Relaxed structures: SnSi5

One point defect at a time was put into SnSi5: Sn vacancy (site 1 of 2); Si-on-Sn antisite (site 2 of 2). The perfect cell has 36 atoms. Its lattice was held, and the atoms relaxed.

SnSi5 (Fmm2), relaxed in PBEsol (VASP):
{"group": "Fmm2", "cell": {"a": 3.958, "b": 9.544, "c": 29.714}, "sites": [["Si", "4a", 0, 0, 0.0604], ["Si", "4a", 0, 0, 0.2772], ["Si", "4a", 0, 0, 0.6042], ["Si", "4a", 0, 0, 0.9498], ["Si", "8c", 0, 0.1807, 0.0049], ["Si", "8c", 0, 0.1828, 0.6583], ["Si", "8c", 0, 0.1829, 0.3309], ["Sn", "4a", 0, 0, 0.3963], ["Sn", "4a", 0, 0, 0.7238]]}

SnSi5 (Fmm2), relaxed in LDA (CP2K):
{"group": "Fmm2", "cell": {"a": 3.924, "b": 9.446, "c": 29.396}, "sites": [["Si", "4a", 0, 0, 0.0604], ["Si", "4a", 0, 0, 0.2769], ["Si", "4a", 0, 0, 0.6043], ["Si", "4a", 0, 0, 0.9492], ["Si", "8c", 0, 0.1807, 0.0046], ["Si", "8c", 0, 0.1826, 0.6588], ["Si", "8c", 0, 0.1827, 0.331], ["Sn", "4a", 0, 0, 0.3963], ["Sn", "4a", 0, 0, 0.7241]]}

A neutral Sn vacancy (site 1 of 2) in SnSi5 (Fmm2), 36-atom cell, spin-polarized, relaxed in PBEsol (VASP):
{"group": "Fmm2", "cell": {"a": 9.544, "b": 11.873, "c": 29.714}, "sites": [["Si", "4a", 0, 0, 0.0515], ["Si", "4a", 0, 0, 0.3995], ["Si", "4a", 0, 0, 0.7159], ["Si", "4a", 0, 0, 0.9376], ["Si", "8c", 0, 0.1121, 0.5549], ["Si", "8c", 0, 0.1641, 0.2218], ["Si", "8c", 0, 0.1694, 0.8953], ["Si", "8c", 0, 0.1694, 0.4436], ["Si", "8d", 0.1758, 0, 0.9943], ["Si", "8d", 0.1806, 0, 0.6614], ["Si", "8d", 0.1819, 0, 0.3436], ["Si", "16e", 0.1811, 0.1627, 0.5001], ["Si", "16e", 0.1822, 0.1666, 0.8405], ["Si", "16e", 0.1848, 0.1659, 0.1676], ["Sn", "4a", 0, 0, 0.2772], ["Sn", "8c", 0, 0.1631, 0.7732], ["Sn", "8c", 0, 0.1891, 0.1025]]}

A neutral Sn vacancy (site 1 of 2) in SnSi5 (Fmm2), 36-atom cell, spin-polarized, relaxed in LDA (CP2K):
{"group": "Fmm2", "cell": {"a": 9.446, "b": 11.772, "c": 29.396}, "sites": [["Si", "4a", 0, 0, 0.0517], ["Si", "4a", 0, 0, 0.3993], ["Si", "4a", 0, 0, 0.7164], ["Si", "4a", 0, 0, 0.9375], ["Si", "8c", 0, 0.1134, 0.5552], ["Si", "8c", 0, 0.1643, 0.2225], ["Si", "8c", 0, 0.1693, 0.8952], ["Si", "8c", 0, 0.1695, 0.4434], ["Si", "8d", 0.1759, 0, 0.9943], ["Si", "8d", 0.1818, 0, 0.3431], ["Si", "8d", 0.1825, 0, 0.6625], ["Si", "16e", 0.1812, 0.1627, 0.5001], ["Si", "16e", 0.1823, 0.1665, 0.8401], ["Si", "16e", 0.1837, 0.1663, 0.1676], ["Sn", "4a", 0, 0, 0.277], ["Sn", "8c", 0, 0.1632, 0.773], ["Sn", "8c", 0, 0.1881, 0.1025]]}

A neutral Si-on-Sn antisite (site 2 of 2) in SnSi5 (Fmm2), 36-atom cell, relaxed in PBEsol (VASP):
{"group": "Fmm2", "cell": {"a": 9.544, "b": 11.873, "c": 29.714}, "sites": [["Si", "4a", 0, 0, 0.0603], ["Si", "4a", 0, 0, 0.3892], ["Si", "4a", 0, 0, 0.6067], ["Si", "4a", 0, 0, 0.7188], ["Si", "4a", 0, 0, 0.9439], ["Si", "8c", 0, 0.1539, 0.8937], ["Si", "8c", 0, 0.164, 0.5611], ["Si", "8c", 0, 0.1668, 0.1047], ["Si", "8c", 0, 0.1684, 0.2166], ["Si", "8d", 0.1746, 0, 0.0034], ["Si", "8d", 0.1802, 0, 0.6626], ["Si", "8d", 0.1822, 0, 0.3356], ["Si", "16e", 0.1801, 0.1669, 0.1611], ["Si", "16e", 0.1823, 0.1657, 0.8388], ["Si", "16e", 0.1851, 0.1652, 0.5068], ["Sn", "4a", 0, 0, 0.2696], ["Sn", "8c", 0, 0.1686, 0.7725], ["Sn", "8c", 0, 0.1693, 0.4422]]}

A neutral Si-on-Sn antisite (site 2 of 2) in SnSi5 (Fmm2), 36-atom cell, relaxed in LDA (CP2K):
{"group": "Fmm2", "cell": {"a": 9.446, "b": 11.772, "c": 29.396}, "sites": [["Si", "4a", 0, 0, 0.0603], ["Si", "4a", 0, 0, 0.3896], ["Si", "4a", 0, 0, 0.6067], ["Si", "4a", 0, 0, 0.7193], ["Si", "4a", 0, 0, 0.9436], ["Si", "8c", 0, 0.1545, 0.8937], ["Si", "8c", 0, 0.1642, 0.5612], ["Si", "8c", 0, 0.1667, 0.1048], ["Si", "8c", 0, 0.1682, 0.2173], ["Si", "8d", 0.175, 0, 0.0032], ["Si", "8d", 0.1803, 0, 0.6628], ["Si", "8d", 0.182, 0, 0.3355], ["Si", "16e", 0.1801, 0.1669, 0.1614], ["Si", "16e", 0.1823, 0.1657, 0.8385], ["Si", "16e", 0.1848, 0.1654, 0.5064], ["Sn", "4a", 0, 0, 0.2696], ["Sn", "8c", 0, 0.1685, 0.7724], ["Sn", "8c", 0, 0.1693, 0.4419]]}
